Relaxed structures: NaLi3B2F10

Biaxial strain was applied to NaLi3B2F10 in the (001) plane. Positive strain is tensile. Indices refer to the conventional cell of the ordered crystal (C2/m). The atoms and the rest of the lattice relaxed, so that the only stress is the imposed one.

NaLi3B2F10 (C2/m), relaxed in HSE06 (our DFT code) (doubtful: two programs disagree under PBEsol):
{"group": "C2/m", "cell": {"a": 12.901, "b": 5.351, "c": 5.585, "beta": 113.35}, "sites": [["B", "4i", 0.1243, 0, 0.3588], ["F", "4i", 0.1358, 0.5, 0.9196], ["F", "4i", 0.1799, 0, 0.6291], ["F", "4i", 0.1998, 0, 0.2361], ["F", "8j", 0.0567, 0.2138, 0.282], ["Li", "2b", 0, 0.5, 0], ["Li", "4e", 0.25, 0.25, 0], ["Na", "2d", 0, 0.5, 0.5]]}

NaLi3B2F10 (C2/m), relaxed in BEEF-vdW (VASP):
{"group": "C2/m", "cell": {"a": 13.107, "b": 5.41, "c": 5.632, "beta": 113.63}, "sites": [["B", "4i", 0.125, 0.5, 0.8721], ["F", "4i", 0.1367, 0, 0.4218], ["F", "4i", 0.1715, 0.5, 0.1472], ["F", "4i", 0.2078, 0.5, 0.7705], ["F", "8j", 0.058, 0.285, 0.7835], ["Li", "2c", 0, 0, 0.5], ["Li", "4f", 0.25, 0.25, 0.5], ["Na", "2a", 0, 0, 0]]}

NaLi3B2F10 (C2/m), relaxed in HISS (our DFT code):
{"group": "C2/m", "cell": {"a": 12.907, "b": 5.329, "c": 5.538, "beta": 113.35}, "sites": [["B", "4i", 0.1247, 0.5, 0.8595], ["F", "4i", 0.1351, 0, 0.4184], ["F", "4i", 0.1802, 0.5, 0.1316], ["F", "4i", 0.2001, 0.5, 0.7362], ["F", "8j", 0.0574, 0.2859, 0.7825], ["Li", "2c", 0, 0, 0.5], ["Li", "4f", 0.25, 0.25, 0.5], ["Na", "2a", 0, 0, 0]]}

NaLi3B2F10 (C2/m), relaxed in WC (SIESTA):
{"group": "C2/m", "cell": {"a": 12.748, "b": 5.393, "c": 5.588, "beta": 113.91}, "sites": [["B", "4i", 0.126, 0.5, 0.8718], ["F", "4i", 0.1345, 0, 0.4194], ["F", "4i", 0.1735, 0.5, 0.1493], ["F", "4i", 0.2119, 0.5, 0.772], ["F", "8j", 0.0574, 0.2849, 0.7812], ["Li", "2c", 0, 0, 0.5], ["Li", "4f", 0.25, 0.25, 0.5], ["Na", "2a", 0, 0, 0]]}

NaLi3B2F10 (C2/m), -0.5% biaxial strain in the (001) plane, relaxed in HSE06 (our DFT code) (doubtful: two programs disagree under PBEsol):
{"group": "C2/m", "cell": {"a": 12.838, "b": 5.325, "c": 5.604, "beta": 113.34}, "sites": [["B", "4i", 0.1245, 0.5, 0.8599], ["F", "4i", 0.1359, 0, 0.4205], ["F", "4i", 0.1789, 0.5, 0.1297], ["F", "4i", 0.2016, 0.5, 0.7409], ["F", "8j", 0.0567, 0.2853, 0.7814], ["Li", "2c", 0, 0, 0.5], ["Li", "4f", 0.25, 0.25, 0.5], ["Na", "2a", 0, 0, 0]]}

NaLi3B2F10 (C2/m), -0.5% biaxial strain in the (001) plane, relaxed in PBEsol (our DFT code) (doubtful: two programs disagree under PBEsol):
{"group": "C2/m", "cell": {"a": 12.794, "b": 5.326, "c": 5.583, "beta": 113.57}, "sites": [["B", "4i", 0.1253, 0.5, 0.8633], ["F", "4i", 0.1352, 0, 0.42], ["F", "4i", 0.1783, 0.5, 0.137], ["F", "4i", 0.2051, 0.5, 0.7488], ["F", "8j", 0.057, 0.2841, 0.7811], ["Li", "2c", 0, 0, 0.5], ["Li", "4f", 0.25, 0.25, 0.5], ["Na", "2a", 0, 0, 0]]}

NaLi3B2F10 (C2/m), -0.5% biaxial strain in the (001) plane, relaxed in r2SCAN (our DFT code) (doubtful: two programs disagree under PBEsol):
{"group": "C2/m", "cell": {"a": 12.788, "b": 5.267, "c": 5.478, "beta": 113.7}, "sites": [["B", "4i", 0.1269, 0.5, 0.8749], ["F", "4i", 0.1345, 0, 0.4199], ["F", "4i", 0.1723, 0.5, 0.1545], ["F", "4i", 0.2121, 0.5, 0.7768], ["F", "8j", 0.0594, 0.2827, 0.7831], ["Li", "2c", 0, 0, 0.5], ["Li", "4f", 0.25, 0.25, 0.5], ["Na", "2a", 0, 0, 0]]}

NaLi3B2F10 (C2/m), -0.5% biaxial strain in the (001) plane, relaxed in BEEF-vdW (VASP):
{"group": "C2/m", "cell": {"a": 13.042, "b": 5.384, "c": 5.651, "beta": 113.62}, "sites": [["B", "4i", 0.1253, 0, 0.373], ["F", "4i", 0.1369, 0.5, 0.9226], ["F", "4i", 0.1705, 0, 0.6472], ["F", "4i", 0.2094, 0, 0.2748], ["F", "8j", 0.0581, 0.2159, 0.2831], ["Li", "2b", 0, 0.5, 0], ["Li", "4e", 0.25, 0.25, 0], ["Na", "2d", 0, 0.5, 0.5]]}

NaLi3B2F10 (C2/m), -0.5% biaxial strain in the (001) plane, relaxed in HISS (our DFT code):
{"group": "C2/m", "cell": {"a": 12.844, "b": 5.302, "c": 5.557, "beta": 113.34}, "sites": [["B", "4i", 0.1251, 0, 0.3606], ["F", "4i", 0.1352, 0.5, 0.9194], ["F", "4i", 0.1795, 0, 0.6319], ["F", "4i", 0.2018, 0, 0.2405], ["F", "8j", 0.0575, 0.215, 0.2821], ["Li", "2b", 0, 0.5, 0], ["Li", "4e", 0.25, 0.25, 0], ["Na", "2d", 0, 0.5, 0.5]]}

NaLi3B2F10 (C2/m), -0.5% biaxial strain in the (001) plane, relaxed in WC (SIESTA):
{"group": "C2/m", "cell": {"a": 12.678, "b": 5.362, "c": 5.604, "beta": 113.92}, "sites": [["B", "4i", 0.1267, 0.5, 0.8737], ["F", "4i", 0.1346, 0, 0.4202], ["F", "4i", 0.1721, 0.5, 0.1505], ["F", "4i", 0.2146, 0.5, 0.7792], ["F", "8j", 0.058, 0.2839, 0.7808], ["Li", "2c", 0, 0, 0.5], ["Li", "4f", 0.25, 0.25, 0.5], ["Na", "2a", 0, 0, 0]]}

NaLi3B2F10 (C2/m), +0.5% biaxial strain in the (001) plane, relaxed in HSE06 (our DFT code) (doubtful: two programs disagree under PBEsol):
{"group": "C2/m", "cell": {"a": 12.968, "b": 5.379, "c": 5.566, "beta": 113.39}, "sites": [["B", "4i", 0.124, 0, 0.3581], ["F", "4i", 0.1357, 0.5, 0.9186], ["F", "4i", 0.1804, 0, 0.6293], ["F", "4i", 0.1985, 0, 0.2332], ["F", "8j", 0.0568, 0.2129, 0.2823], ["Li", "2b", 0, 0.5, 0], ["Li", "4e", 0.25, 0.25, 0], ["Na", "2d", 0, 0.5, 0.5]]}

NaLi3B2F10 (C2/m), +0.5% biaxial strain in the (001) plane, relaxed in PBEsol (our DFT code) (doubtful: two programs disagree under PBEsol):
{"group": "C2/m", "cell": {"a": 12.923, "b": 5.379, "c": 5.545, "beta": 113.6}, "sites": [["B", "4i", 0.1246, 0, 0.362], ["F", "4i", 0.135, 0.5, 0.9186], ["F", "4i", 0.1792, 0, 0.6373], ["F", "4i", 0.2022, 0, 0.2426], ["F", "8j", 0.0568, 0.2141, 0.2818], ["Li", "2b", 0, 0.5, 0], ["Li", "4e", 0.25, 0.25, 0], ["Na", "2d", 0, 0.5, 0.5]]}

NaLi3B2F10 (C2/m), +0.5% biaxial strain in the (001) plane, relaxed in r2SCAN (our DFT code) (doubtful: two programs disagree under PBEsol):
{"group": "C2/m", "cell": {"a": 12.917, "b": 5.32, "c": 5.446, "beta": 113.68}, "sites": [["B", "4i", 0.1259, 0, 0.3715], ["F", "4i", 0.1343, 0.5, 0.9185], ["F", "4i", 0.1746, 0, 0.6526], ["F", "4i", 0.2079, 0, 0.2647], ["F", "8j", 0.0588, 0.2155, 0.2837], ["Li", "2b", 0, 0.5, 0], ["Li", "4e", 0.25, 0.25, 0], ["Na", "2d", 0, 0.5, 0.5]]}

NaLi3B2F10 (C2/m), +0.5% biaxial strain in the (001) plane, relaxed in BEEF-vdW (VASP):
{"group": "C2/m", "cell": {"a": 13.174, "b": 5.438, "c": 5.614, "beta": 113.63}, "sites": [["B", "4i", 0.1247, 0.5, 0.8708], ["F", "4i", 0.1365, 0, 0.4208], ["F", "4i", 0.1727, 0.5, 0.1468], ["F", "4i", 0.2059, 0.5, 0.7652], ["F", "8j", 0.0579, 0.2859, 0.7841], ["Li", "2c", 0, 0, 0.5], ["Li", "4f", 0.25, 0.25, 0.5], ["Na", "2a", 0, 0, 0]]}

NaLi3B2F10 (C2/m), +0.5% biaxial strain in the (001) plane, relaxed in HISS (our DFT code):
{"group": "C2/m", "cell": {"a": 12.973, "b": 5.355, "c": 5.521, "beta": 113.39}, "sites": [["B", "4i", 0.1245, 0, 0.3589], ["F", "4i", 0.1351, 0.5, 0.9176], ["F", "4i", 0.1807, 0, 0.6317], ["F", "4i", 0.1988, 0, 0.2334], ["F", "8j", 0.0575, 0.2133, 0.2828], ["Li", "2b", 0, 0.5, 0], ["Li", "4e", 0.25, 0.25, 0], ["Na", "2d", 0, 0.5, 0.5]]}

NaLi3B2F10 (C2/m), +0.5% biaxial strain in the (001) plane, relaxed in WC (SIESTA):
{"group": "C2/m", "cell": {"a": 12.805, "b": 5.416, "c": 5.579, "beta": 114.0}, "sites": [["B", "4i", 0.1256, 0.5, 0.8707], ["F", "4i", 0.1345, 0, 0.4187], ["F", "4i", 0.1744, 0.5, 0.1489], ["F", "4i", 0.2102, 0.5, 0.768], ["F", "8j", 0.0572, 0.2856, 0.7814], ["Li", "2c", 0, 0, 0.5], ["Li", "4f", 0.25, 0.25, 0.5], ["Na", "2a", 0, 0, 0]]}

NaLi3B2F10 (C2/m), +1% biaxial strain in the (001) plane, relaxed in HSE06 (our DFT code) (doubtful: two programs disagree under PBEsol):
{"group": "C2/m", "cell": {"a": 13.032, "b": 5.406, "c": 5.546, "beta": 113.45}, "sites": [["B", "4i", 0.1238, 0, 0.3589], ["F", "4i", 0.1356, 0.5, 0.918], ["F", "4i", 0.1799, 0, 0.6314], ["F", "4i", 0.1982, 0, 0.2341], ["F", "8j", 0.0569, 0.2121, 0.2827], ["Li", "2b", 0, 0.5, 0], ["Li", "4e", 0.25, 0.25, 0], ["Na", "2d", 0, 0.5, 0.5]]}

NaLi3B2F10 (C2/m), +1% biaxial strain in the (001) plane, relaxed in PBEsol (our DFT code) (doubtful: two programs disagree under PBEsol):
{"group": "C2/m", "cell": {"a": 12.987, "b": 5.406, "c": 5.53, "beta": 113.64}, "sites": [["B", "4i", 0.1244, 0, 0.3613], ["F", "4i", 0.1349, 0.5, 0.9178], ["F", "4i", 0.1798, 0, 0.6373], ["F", "4i", 0.2009, 0, 0.2393], ["F", "8j", 0.0569, 0.2132, 0.2822], ["Li", "2b", 0, 0.5, 0], ["Li", "4e", 0.25, 0.25, 0], ["Na", "2d", 0, 0.5, 0.5]]}

NaLi3B2F10 (C2/m), +1% biaxial strain in the (001) plane, relaxed in r2SCAN (our DFT code) (doubtful: two programs disagree under PBEsol):
{"group": "C2/m", "cell": {"a": 12.981, "b": 5.346, "c": 5.432, "beta": 113.67}, "sites": [["B", "4i", 0.1254, 0.5, 0.8699], ["F", "4i", 0.1342, 0, 0.4179], ["F", "4i", 0.1756, 0.5, 0.1516], ["F", "4i", 0.2058, 0.5, 0.759], ["F", "8j", 0.0585, 0.2854, 0.784], ["Li", "2c", 0, 0, 0.5], ["Li", "4f", 0.25, 0.25, 0.5], ["Na", "2a", 0, 0, 0]]}

NaLi3B2F10 (C2/m), +1% biaxial strain in the (001) plane, relaxed in BEEF-vdW (VASP):
{"group": "C2/m", "cell": {"a": 13.239, "b": 5.465, "c": 5.596, "beta": 113.65}, "sites": [["B", "4i", 0.1244, 0.5, 0.8702], ["F", "4i", 0.1363, 0, 0.42], ["F", "4i", 0.1732, 0.5, 0.1472], ["F", "4i", 0.2046, 0.5, 0.7622], ["F", "8j", 0.0579, 0.2867, 0.7846], ["Li", "2c", 0, 0, 0.5], ["Li", "4f", 0.25, 0.25, 0.5], ["Na", "2a", 0, 0, 0]]}

NaLi3B2F10 (C2/m), +1% biaxial strain in the (001) plane, relaxed in HISS (our DFT code):
{"group": "C2/m", "cell": {"a": 13.038, "b": 5.381, "c": 5.503, "beta": 113.43}, "sites": [["B", "4i", 0.1241, 0.5, 0.8586], ["F", "4i", 0.1351, 0, 0.417], ["F", "4i", 0.1808, 0.5, 0.1323], ["F", "4i", 0.1977, 0.5, 0.7316], ["F", "8j", 0.0575, 0.2876, 0.7831], ["Li", "2c", 0, 0, 0.5], ["Li", "4f", 0.25, 0.25, 0.5], ["Na", "2a", 0, 0, 0]]}

NaLi3B2F10 (C2/m), +1% biaxial strain in the (001) plane, relaxed in WC (SIESTA):
{"group": "C2/m", "cell": {"a": 12.868, "b": 5.443, "c": 5.564, "beta": 113.99}, "sites": [["B", "4i", 0.125, 0, 0.3685], ["F", "4i", 0.1345, 0.5, 0.9181], ["F", "4i", 0.1756, 0, 0.6473], ["F", "4i", 0.2078, 0, 0.261], ["F", "8j", 0.0568, 0.2135, 0.2813], ["Li", "2b", 0, 0.5, 0], ["Li", "4e", 0.25, 0.25, 0], ["Na", "2d", 0, 0.5, 0.5]]}

NaLi3B2F10 (C2/m), +1% biaxial strain in the (001) plane, other dimensions held, relaxed in HSE06 (our DFT code) (doubtful: two programs disagree under PBEsol):
{"group": "C2/m", "cell": {"a": 13.032, "b": 5.406, "c": 5.598, "beta": 113.54}, "sites": [["B", "4i", 0.1235, 0, 0.3554], ["F", "4i", 0.1361, 0.5, 0.9181], ["F", "4i", 0.1814, 0, 0.6249], ["F", "4i", 0.1963, 0, 0.2276], ["F", "8j", 0.0564, 0.2122, 0.2818], ["Li", "2b", 0, 0.5, 0], ["Li", "4e", 0.25, 0.25, 0], ["Na", "2d", 0, 0.5, 0.5]]}

NaLi3B2F10 (C2/m), +1% biaxial strain in the (001) plane, other dimensions held, relaxed in PBEsol (our DFT code) (doubtful: two programs disagree under PBEsol):
{"group": "C2/m", "cell": {"a": 12.987, "b": 5.406, "c": 5.57, "beta": 113.82}, "sites": [["B", "4i", 0.1244, 0, 0.3603], ["F", "4i", 0.1352, 0.5, 0.9178], ["F", "4i", 0.1802, 0, 0.6347], ["F", "4i", 0.2005, 0, 0.2388], ["F", "8j", 0.0567, 0.2133, 0.2817], ["Li", "2b", 0, 0.5, 0], ["Li", "4e", 0.25, 0.25, 0], ["Na", "2d", 0, 0.5, 0.5]]}

NaLi3B2F10 (C2/m), +1% biaxial strain in the (001) plane, other dimensions held, relaxed in r2SCAN (our DFT code) (doubtful: two programs disagree under PBEsol):
{"group": "C2/m", "cell": {"a": 12.981, "b": 5.346, "c": 5.471, "beta": 113.89}, "sites": [["B", "4i", 0.1254, 0.5, 0.8684], ["F", "4i", 0.1344, 0, 0.4176], ["F", "4i", 0.1764, 0.5, 0.1485], ["F", "4i", 0.2052, 0.5, 0.7569], ["F", "8j", 0.0583, 0.2853, 0.7834], ["Li", "2c", 0, 0, 0.5], ["Li", "4f", 0.25, 0.25, 0.5], ["Na", "2a", 0, 0, 0]]}

NaLi3B2F10 (C2/m), +1% biaxial strain in the (001) plane, other dimensions held, relaxed in BEEF-vdW (VASP):
{"group": "C2/m", "cell": {"a": 13.239, "b": 5.465, "c": 5.641, "beta": 113.83}, "sites": [["B", "4i", 0.1242, 0.5, 0.869], ["F", "4i", 0.1368, 0, 0.42], ["F", "4i", 0.1735, 0.5, 0.1441], ["F", "4i", 0.2041, 0.5, 0.7612], ["F", "8j", 0.0575, 0.2866, 0.7839], ["Li", "2c", 0, 0, 0.5], ["Li", "4f", 0.25, 0.25, 0.5], ["Na", "2a", 0, 0, 0]]}

NaLi3B2F10 (C2/m), +1% biaxial strain in the (001) plane, other dimensions held, relaxed in HISS (our DFT code):
{"group": "C2/m", "cell": {"a": 13.038, "b": 5.381, "c": 5.548, "beta": 113.58}, "sites": [["B", "4i", 0.124, 0.5, 0.8556], ["F", "4i", 0.1354, 0, 0.4167], ["F", "4i", 0.1823, 0.5, 0.1268], ["F", "4i", 0.1961, 0.5, 0.7258], ["F", "8j", 0.0572, 0.2875, 0.7824], ["Li", "2c", 0, 0, 0.5], ["Li", "4f", 0.25, 0.25, 0.5], ["Na", "2a", 0, 0, 0]]}

NaLi3B2F10 (C2/m), +1% biaxial strain in the (001) plane, other dimensions held, relaxed in WC (SIESTA):
{"group": "C2/m", "cell": {"a": 12.869, "b": 5.443, "c": 5.599, "beta": 114.15}, "sites": [["B", "4i", 0.1249, 0, 0.3661], ["F", "4i", 0.1346, 0.5, 0.9179], ["F", "4i", 0.1773, 0, 0.6433], ["F", "4i", 0.2064, 0, 0.2556], ["F", "8j", 0.0564, 0.2136, 0.2809], ["Li", "2b", 0, 0.5, 0], ["Li", "4e", 0.25, 0.25, 0], ["Na", "2d", 0, 0.5, 0.5]]}
